Relaxed structures: Ti2Nb4CN5

One point defect at a time was put into Ti2Nb4CN5: Ti vacancy (next to 6 N); Nb vacancy (site 1 of 4). The perfect cell has 36 atoms. Its lattice was held, and the atoms relaxed.

Ti2Nb4CN5 (P1), relaxed in r2SCAN:
36
Lattice="2.9511 -2.1803 5.8828 -1.9488 4.3606 5.8735 -4.8999 -6.5409 -0.0093" pbc="T T T"
N -1.943 -2.178 0.949
N -3.902 -4.363 1.92
Nb -3.968 -6.544 2.02
C -1.052 -4.361 2.962
Nb -0.974 -2.18 2.958
C -1.052 0 2.962
Nb -0.974 2.18 2.958
Ti -2.953 -4.36 3.85
Ti -2.953 0.001 3.85
N -2.92 -6.54 3.981
N -2.92 -2.18 3.981
Nb -0.043 -4.361 4.823
Nb -4.942 -2.18 4.814
Nb -0.043 0 4.823
N -4.857 -4.361 4.907
N 0.043 -2.181 4.917
N -1.951 -4.361 5.838
N -1.951 0 5.838
Ti -1.912 -6.541 5.868
Ti -1.912 -2.18 5.868
Ti -1.912 2.18 5.868
N -3.892 -2.178 6.822
N 1.008 0.002 6.832
Nb -3.817 -4.358 6.885
Nb 1.083 -2.178 6.894
Nb -3.817 0.002 6.885
N -0.951 -2.183 7.803
N -0.951 2.178 7.803
Nb -1.016 -4.363 7.902
Nb -1.016 -0.003 7.902
C -3.001 -4.361 8.836
Nb -2.923 -2.18 8.831
Ti -0.002 2.181 9.733
N 0.031 0.001 9.863
N -1.905 -2.181 10.79
N -3.899 -4.361 11.712

Ti2Nb4CN5 (P1), relaxed in PBEsol:
36
Lattice="2.924 -2.1672 5.8372 -1.9363 4.3344 5.8307 -4.8603 -6.5017 -0.0065" pbc="T T T"
N -1.906 -2.167 0.943
N -3.886 -4.335 1.937
Nb -3.921 -6.502 1.961
C -1.026 -4.335 2.933
Nb -0.984 -2.167 2.94
C -1.026 0 2.933
Nb -0.984 2.167 2.94
N -2.901 -6.501 3.934
Ti -2.914 -4.334 3.865
N -2.901 -2.167 3.934
Ti -2.914 0 3.865
Nb -0.02 -4.334 4.805
Nb -4.88 -2.167 4.799
Nb -0.02 0.001 4.805
N -4.834 -4.334 4.862
N 0.027 -2.167 4.869
Ti -1.899 -6.502 5.828
N -1.947 -4.335 5.79
Ti -1.899 -2.167 5.828
N -1.947 0 5.79
Ti -1.899 2.167 5.828
Nb -3.833 -4.334 6.827
N -3.843 -2.167 6.773
Nb 1.028 -2.167 6.833
Nb -3.833 0 6.827
N 1.018 0 6.78
Nb -0.997 -4.335 7.799
N -0.962 -2.168 7.774
Nb -0.997 -0.001 7.799
N -0.962 2.167 7.774
C -2.962 -4.335 8.764
Nb -2.92 -2.167 8.771
Ti 0.01 2.168 9.702
N 0.023 0 9.771
N -1.91 -2.167 10.699
N 0.977 2.167 11.628

Ti2Nb4CN5 (P1), relaxed in r2SCAN+D3(BJ):
36
Lattice="2.9403 -2.172 5.8591 -1.9413 4.3439 5.8497 -4.8816 -6.5159 -0.0094" pbc="T T T"
N -1.932 -2.173 0.943
N -3.89 -4.345 1.916
Nb -3.95 -6.517 2.003
C -1.047 -4.344 2.95
Nb -0.972 -2.172 2.945
C -1.047 0 2.95
Nb -0.972 2.172 2.945
Ti -2.94 -4.344 3.843
Ti -2.94 0 3.843
N -2.907 -6.515 3.963
N -2.907 -2.171 3.963
Nb -0.036 -4.343 4.804
Nb -4.918 -2.171 4.795
Nb -0.036 0.001 4.804
N -4.84 -4.343 4.887
N 0.042 -2.171 4.896
Ti -1.903 -6.516 5.846
N -1.946 -4.344 5.812
Ti -1.903 -2.172 5.846
N -1.946 0 5.812
Ti -1.903 2.172 5.846
N -3.873 -2.173 6.792
N 1.008 -0.001 6.802
Nb -3.812 -4.344 6.857
Nb 1.07 -2.172 6.867
Nb -3.812 0 6.857
N -0.95 -2.173 7.775
N -0.95 2.171 7.775
Nb -1.01 -4.345 7.862
Nb -1.01 -0.001 7.862
C -2.988 -4.344 8.799
Nb -2.913 -2.172 8.795
Ti 0 2.172 9.702
N 0.033 0.001 9.822
N -1.9 -2.171 10.746
N -3.887 -4.344 11.662

A neutral Ti vacancy (next to 6 N) in Ti2Nb4CN5 (P1), 36-atom cell, relaxed in r2SCAN:
35
Lattice="2.9511 -2.1803 5.8828 -1.9488 4.3606 5.8735 -4.8999 -6.5409 -0.0093" pbc="T T T"
N -1.918 -2.205 0.958
Nb -4.006 -6.518 1.944
N -3.911 -4.325 1.952
Nb -0.991 2.171 2.948
C -1.033 -4.358 2.958
Nb -1.059 -2.169 3.009
C -1.066 -0.001 2.97
N -2.913 -6.554 3.927
N -2.949 -2.168 3.869
Ti -2.901 -4.329 3.961
Ti -2.883 -0.003 4.021
Nb -0.015 -4.277 4.821
Nb -4.842 -2.19 4.789
Nb -0.013 -0.083 4.814
N -4.876 -4.395 4.906
N 0.073 -2.178 4.873
N -1.967 -4.434 5.804
Ti -1.93 -6.612 5.895
N -1.936 0.077 5.878
Ti -1.917 2.248 5.859
N -3.917 -2.184 6.832
N 1.022 0.033 6.813
Nb -3.837 -4.268 6.881
Nb 0.978 -2.171 6.941
Nb -3.855 -0.1 6.894
Nb -1.05 -4.335 7.764
Nb -1.027 -0.03 7.83
N -0.974 2.176 7.843
N -0.944 -2.187 7.918
C -2.951 -4.366 8.823
Nb -2.898 -2.187 8.772
N 0.03 -0.014 9.837
Ti 0.083 2.144 9.804
N -1.933 -2.157 10.776
N 0.979 2.18 11.703

A neutral Ti vacancy (next to 6 N) in Ti2Nb4CN5 (P1), 36-atom cell, relaxed in PBEsol:
35
Lattice="2.924 -2.1672 5.8372 -1.9363 4.3344 5.8307 -4.8603 -6.5017 -0.0065" pbc="T T T"
N -1.893 -2.192 0.956
Nb -3.946 -6.483 1.931
N -3.884 -4.309 1.942
C -1.018 -4.332 2.933
C -1.048 -0.001 2.942
Nb -1.039 -2.156 2.98
N -2.898 -6.518 3.907
Ti -2.897 -4.307 3.916
N -2.927 -2.156 3.858
Ti -2.879 -0.001 3.976
Nb -0.032 -4.265 4.825
Nb -4.813 -2.173 4.798
N 0.048 -2.165 4.842
Nb -0.027 -0.068 4.811
N -4.848 -4.365 4.865
Ti -1.908 -6.556 5.845
N -1.961 -4.39 5.763
N -1.924 0.061 5.836
Ti -1.913 2.222 5.81
Nb -3.819 -4.254 6.811
N -3.858 -2.169 6.779
Nb -3.832 -0.085 6.819
N 1.022 0.03 6.766
Nb 0.962 -2.162 6.856
Nb -1.018 -4.313 7.712
N -0.946 -2.173 7.843
Nb -0.992 -0.025 7.779
N -0.971 2.168 7.784
Nb -2.895 -2.173 8.713
C -2.924 -4.34 8.756
Nb 1.933 -0.009 8.765
Ti 0.068 2.131 9.726
N 0.017 -0.01 9.769
N -1.928 -2.145 10.689
N 0.963 2.168 11.621

A neutral Ti vacancy (next to 6 N) in Ti2Nb4CN5 (P1), 36-atom cell, relaxed in r2SCAN+D3(BJ):
35
Lattice="2.9403 -2.172 5.8591 -1.9413 4.3439 5.8497 -4.8816 -6.5159 -0.0094" pbc="T T T"
N -1.909 -2.198 0.953
Nb -3.985 -6.49 1.936
N -3.897 -4.306 1.947
C -1.03 -4.342 2.946
Nb -0.988 2.163 2.936
Nb -1.051 -2.162 2.997
C -1.062 -0.002 2.957
N -2.901 -6.529 3.914
Ti -2.892 -4.31 3.94
N -2.935 -2.159 3.861
Ti -2.875 -0.006 4.004
Nb -0.015 -4.261 4.807
Nb -4.826 -2.182 4.774
Nb -0.013 -0.081 4.797
N -4.859 -4.38 4.887
N 0.069 -2.168 4.858
N -1.961 -4.414 5.778
Ti -1.912 2.237 5.838
Ti -1.918 -6.584 5.871
N -1.928 0.072 5.853
N -3.894 -2.177 6.8
N 1.02 0.035 6.785
Nb -3.823 -4.252 6.851
Nb 0.973 -2.163 6.909
Nb -3.844 -0.1 6.862
Nb -1.042 -4.317 7.733
Nb -1.021 -0.032 7.799
N -0.969 2.167 7.811
N -0.942 -2.179 7.882
Nb -2.89 -2.178 8.738
C -2.939 -4.349 8.788
N 0.031 -0.016 9.799
Ti 0.079 2.133 9.76
N -1.926 -2.148 10.732
N 0.974 2.172 11.654

A neutral Nb vacancy (site 1 of 4) in Ti2Nb4CN5 (P1), 36-atom cell, relaxed in r2SCAN:
35
Lattice="2.9511 -2.1803 5.8828 -1.9488 4.3606 5.8735 -4.8999 -6.5409 -0.0093" pbc="T T T"
N -1.961 -2.249 0.908
Nb -4.038 -6.535 1.938
N -3.908 -4.322 1.935
Nb -1.008 -2.162 2.833
C -1.019 -0.001 2.947
C -1.002 -4.345 2.978
Ti -2.912 -4.338 3.888
N -2.877 -2.175 3.947
Ti -2.842 -0.009 3.854
N -2.964 -6.541 3.968
Nb -4.891 -2.225 4.755
N -4.876 -4.397 4.912
Nb -0.019 -4.252 4.882
N 0.016 -2.16 4.871
Nb 0.032 -0.098 4.94
N -1.982 -4.375 5.843
N -1.976 0.022 5.835
Ti -1.974 -6.695 5.887
Ti -1.828 -2.17 5.914
Ti -1.959 2.309 5.87
N -3.868 -2.178 6.79
Nb -3.859 -4.314 6.927
Nb -3.847 -0.048 6.913
N 1.015 0.069 6.864
Nb -0.988 -4.217 7.833
Nb -1.012 -0.128 7.829
N -0.962 2.152 7.824
N -0.976 -2.178 7.858
C -2.979 -4.358 8.823
Nb 1.975 -0.028 8.783
Nb -3.002 -2.162 8.87
N 0.024 -0.004 9.82
Ti 0.048 2.174 9.905
N -1.948 -2.183 10.788
N -3.886 -4.369 11.713

A neutral Nb vacancy (site 1 of 4) in Ti2Nb4CN5 (P1), 36-atom cell, relaxed in PBEsol:
35
Lattice="2.924 -2.1672 5.8372 -1.9363 4.3344 5.8307 -4.8603 -6.5017 -0.0065" pbc="T T T"
N -1.936 -2.215 0.905
Nb -3.97 -6.496 1.921
N -3.881 -4.297 1.921
Nb -0.998 -2.151 2.824
C -0.997 -4.32 2.949
C -1.008 -0.004 2.919
Ti -2.855 -0.013 3.82
N -2.94 -6.5 3.942
Ti -2.906 -4.309 3.868
N -2.857 -2.161 3.921
Nb -4.852 -2.207 4.763
N 0.007 -2.151 4.842
N -4.848 -4.373 4.871
Nb -0.015 -4.238 4.858
Nb 0.02 -0.085 4.907
Ti -1.961 -6.644 5.839
N -1.965 -4.349 5.801
N -1.961 0.019 5.793
Ti -1.945 2.291 5.827
Ti -1.835 -2.159 5.871
N -3.83 -2.164 6.744
Nb -3.853 -4.292 6.849
Nb -3.831 -0.043 6.844
N 1.014 0.046 6.813
Nb -0.97 -4.216 7.777
N -0.963 -2.167 7.788
Nb -0.985 -0.109 7.771
N -0.959 2.14 7.773
Nb 1.952 -0.029 8.726
C -2.954 -4.33 8.758
Nb -2.974 -2.147 8.791
N 0.021 -0.006 9.75
Ti 0.036 2.164 9.82
N -1.936 -2.165 10.707
N 0.978 2.163 11.643

A neutral Nb vacancy (site 1 of 4) in Ti2Nb4CN5 (P1), 36-atom cell, relaxed in r2SCAN+D3(BJ):
35
Lattice="2.9403 -2.172 5.8591 -1.9413 4.3439 5.8497 -4.8816 -6.5159 -0.0094" pbc="T T T"
N -1.951 -2.233 0.904
Nb -4.017 -6.509 1.928
N -3.893 -4.303 1.926
Nb -1.004 -2.154 2.825
C -1.017 -0.002 2.932
C -0.998 -4.329 2.966
Ti -2.839 -0.009 3.835
Ti -2.904 -4.323 3.873
N -2.866 -2.167 3.933
N -2.952 -6.514 3.952
Nb -4.873 -2.217 4.741
N -4.859 -4.382 4.892
Nb -0.018 -4.239 4.866
N 0.017 -2.152 4.855
Nb 0.03 -0.095 4.921
N -1.975 -4.362 5.818
N -1.969 0.024 5.809
Ti -1.952 2.298 5.846
Ti -1.967 -6.666 5.862
Ti -1.823 -2.161 5.892
N -3.853 -2.17 6.76
N 1.014 0.061 6.836
Nb -3.848 -4.3 6.895
Nb -3.834 -0.045 6.883
Nb -0.981 -4.206 7.801
N -0.966 -2.171 7.823
Nb -1.003 -0.124 7.796
N -0.958 2.142 7.794
Nb 1.969 -0.028 8.75
C -2.968 -4.341 8.788
Nb -2.989 -2.153 8.831
N 0.026 -0.005 9.781
Ti 0.045 2.167 9.863
N -1.938 -2.174 10.745
N -3.877 -4.351 11.666
